Relaxed structures: YMoO3

Films of YMoO3 were cut with (001) or (100) faces. Each has the bulk's composition, and bare surfaces. Indices refer to the conventional cell of the ordered crystal (Pnma). The in-plane lattice was held at the bulk's, and all atoms relaxed.

YMoO3 (Pnma), spin-polarized, not the ground state, relaxed in HSE06:
{"group": "Pnma", "cell": {"a": 5.769, "b": 7.837, "c": 5.395}, "sites": [["Mo", "4a", 0, 0, 0], ["O", "4c", 0.0614, 0.75, 0.1343], ["O", "8d", 0.1915, 0.5681, 0.6844], ["Y", "4c", 0.0695, 0.25, 0.4776]]}

YMoO3 (Pnma), spin-polarized, not the ground state, relaxed in PBEsol (doubtful):
{"group": "Pnma", "cell": {"a": 5.895, "b": 7.511, "c": 5.202}, "sites": [["Mo", "4a", 0, 0, 0], ["O", "4c", 0.0645, 0.75, 0.1411], ["O", "8d", 0.1985, 0.5554, 0.6821], ["Y", "4c", 0.0809, 0.25, 0.4669]]}

The (001) surface of YMoO3 (Pnma), 10.4 Å film, spin-polarized, not the ground state, relaxed in HSE06:
40
Lattice="5.7692 0 0 0 7.8306 0 0 0 22.6956" pbc="T T F"
O 2.054 0.232 6.519
O 2.054 3.683 6.519
O 0.583 5.873 6.8
Y 2.768 5.873 7.096
Y 3.175 1.958 7.294
Mo 0.239 3.944 7.328
Mo 0.239 7.802 7.328
O 5.407 1.958 7.838
O 4.044 4.466 8.325
O 4.044 7.279 8.325
O 0.839 4.213 9.2
O 0.839 7.533 9.2
O 2.465 1.958 9.306
Y 5.219 5.873 9.854
Mo 2.78 3.928 9.998
Mo 2.78 7.818 9.998
Y 0.271 1.958 10.097
O 3.104 5.873 10.719
O 4.51 0.556 11.04
O 4.51 3.36 11.04
O 1.626 0.556 11.655
O 1.626 3.36 11.655
O 0.22 5.873 11.977
Y 3.155 1.958 12.599
Mo 5.664 3.928 12.697
Mo 5.664 7.818 12.697
Y 2.335 5.873 12.841
O 5.35 1.958 13.39
O 3.723 4.213 13.496
O 3.723 7.533 13.496
O 1.159 4.466 14.37
O 1.159 7.279 14.37
O 2.522 1.958 14.857
Y 0.291 1.958 15.402
Mo 3.124 3.944 15.368
Mo 3.124 7.802 15.368
Y 5.653 5.873 15.6
O 3.467 5.873 15.895
O 4.938 0.232 16.177
O 4.938 3.683 16.177

The (001) surface of YMoO3 (Pnma), 10.4 Å film, spin-polarized, not the ground state, relaxed in PBEsol (doubtful):
40
Lattice="5.8946 0 0 0 7.5118 0 0 0 22.6956" pbc="T T F"
O 1.906 0.256 6.736
O 1.906 3.499 6.736
O 0.145 5.634 6.847
Y 3.261 1.878 7.391
Mo 0.078 3.773 7.386
Mo 0.078 7.495 7.386
Y 2.461 5.634 7.553
O 5.57 1.878 8.077
O 4.167 4.163 8.373
O 4.167 7.105 8.373
O 1.103 4.18 9.12
O 1.103 7.087 9.12
O 2.575 1.878 9.448
Y 5.392 5.634 9.837
Mo 2.922 3.87 9.985
Mo 2.922 7.398 9.985
Y 0.417 1.878 10.225
O 3.417 5.634 10.905
O 4.731 0.422 10.988
O 4.731 3.334 10.988
O 1.784 0.422 11.708
O 1.784 3.334 11.708
O 0.47 5.634 11.79
Y 3.364 1.878 12.47
Mo 5.869 3.87 12.71
Mo 5.869 7.398 12.71
Y 2.445 5.634 12.858
O 5.522 1.878 13.247
O 4.051 4.18 13.575
O 4.051 7.087 13.575
O 1.22 4.163 14.323
O 1.22 7.105 14.323
O 2.623 1.878 14.619
Y 5.408 5.634 15.143
Y 0.314 1.878 15.304
Mo 3.025 3.773 15.309
Mo 3.025 7.495 15.309
O 3.092 5.634 15.849
O 4.854 0.256 15.959
O 4.854 3.499 15.959

The (001) surface of YMoO3 (Pnma), 10.4 Å film, spin-polarized, not the ground state, relaxed in r2SCAN:
40
Lattice="5.8081 0 0 0 7.8307 0 0 0 22.6956" pbc="T T F"
O 2.058 0.241 6.527
O 2.058 3.675 6.527
O 0.615 5.873 6.804
Y 2.817 5.873 7.061
Y 3.234 1.958 7.283
Mo 0.246 3.94 7.316
Mo 0.246 7.806 7.316
O 5.462 1.958 7.874
O 4.064 4.46 8.324
O 4.064 7.286 8.324
O 0.831 4.206 9.207
O 0.831 7.54 9.207
O 2.482 1.958 9.296
Y 5.243 5.873 9.851
Mo 2.787 3.932 9.991
Mo 2.787 7.814 9.991
Y 0.273 1.958 10.106
O 3.119 5.873 10.724
O 4.528 0.549 11.037
O 4.528 3.366 11.037
O 1.624 0.549 11.659
O 1.624 3.366 11.659
O 0.215 5.873 11.972
Y 3.177 1.958 12.59
Mo 5.691 3.932 12.705
Mo 5.691 7.814 12.705
Y 2.339 5.873 12.844
O 5.386 1.958 13.399
O 3.735 4.206 13.488
O 3.735 7.54 13.488
O 1.16 4.46 14.371
O 1.16 7.286 14.371
O 2.558 1.958 14.822
Y 0.33 1.958 15.412
Mo 3.15 3.94 15.38
Mo 3.15 7.806 15.38
Y 5.721 5.873 15.634
O 3.519 5.873 15.892
O 4.962 0.241 16.169
O 4.962 3.675 16.169

The (100) surface of YMoO3 (Pnma), 11.8 Å film, spin-polarized, not the ground state, relaxed in HSE06:
40
Lattice="7.8306 0 0 0 5.3989 0 0 0 24.1819" pbc="T T F"
O 4.089 3.462 6.918
O 7.657 3.462 6.918
O 5.873 0.499 7.375
Y 1.958 2.685 7.545
Mo 3.979 5.226 7.807
Mo 7.767 5.226 7.807
Y 5.873 2.585 7.907
O 1.958 4.709 8.179
O 0.545 1.638 8.921
O 3.37 1.638 8.921
O 4.306 4.605 9.667
O 7.439 4.605 9.667
O 5.873 2.094 10.174
Y 1.958 0.228 10.278
Mo 3.92 2.783 10.62
Mo 7.826 2.783 10.62
O 1.958 3.487 10.998
Y 5.873 0.003 11.076
O 0.534 1.134 11.807
O 3.381 1.134 11.807
O 4.45 3.834 12.375
O 7.296 3.834 12.375
Y 1.958 2.703 13.105
O 5.873 0.788 13.184
Mo 0.004 0.084 13.562
Mo 3.911 0.084 13.562
Y 5.873 2.928 13.904
O 1.958 4.794 14.008
O 0.391 1.906 14.515
O 3.524 1.906 14.515
O 4.461 4.338 15.261
O 7.285 4.338 15.261
O 5.873 2.01 16.003
Y 1.958 5.284 16.274
Mo 0.064 2.527 16.375
Mo 3.851 2.527 16.375
Y 5.873 5.385 16.637
O 1.958 3.198 16.806
O 0.174 0.763 17.264
O 3.741 0.763 17.264

The (100) surface of YMoO3 (Pnma), 11.8 Å film, spin-polarized, not the ground state, relaxed in PBEsol (doubtful):
40
Lattice="7.5118 0 0 0 5.2017 0 0 0 24.1819" pbc="T T F"
O 3.83 3.432 6.664
O 7.438 3.432 6.664
Y 1.878 2.381 7.319
O 5.634 0.089 7.567
Y 5.634 2.435 7.622
Mo 3.766 4.962 7.807
Mo 7.502 4.962 7.807
O 1.878 4.384 8.262
O 0.454 1.638 8.908
O 3.302 1.638 8.908
O 4.057 4.563 9.746
O 7.21 4.563 9.746
O 5.634 2.034 9.853
Y 1.878 0.269 10.29
Mo 3.889 2.735 10.594
Mo 7.379 2.735 10.594
O 1.878 3.271 10.853
Y 5.634 0.119 11.151
O 0.324 1.187 11.839
O 3.432 1.187 11.839
O 4.08 3.788 12.343
O 7.188 3.788 12.343
Y 1.878 2.719 13.031
O 5.634 0.67 13.329
Mo 0.133 0.134 13.587
Mo 3.623 0.134 13.587
Y 5.634 2.87 13.892
O 1.878 4.635 14.329
O 0.301 1.963 14.436
O 3.454 1.963 14.436
O 4.21 4.239 15.274
O 7.058 4.239 15.274
O 5.634 1.783 15.92
Mo 0.01 2.361 16.375
Mo 3.746 2.361 16.375
O 1.878 2.69 16.615
Y 1.878 5.036 16.56
Y 5.634 4.982 16.863
O 0.074 0.831 17.518
O 3.682 0.831 17.518
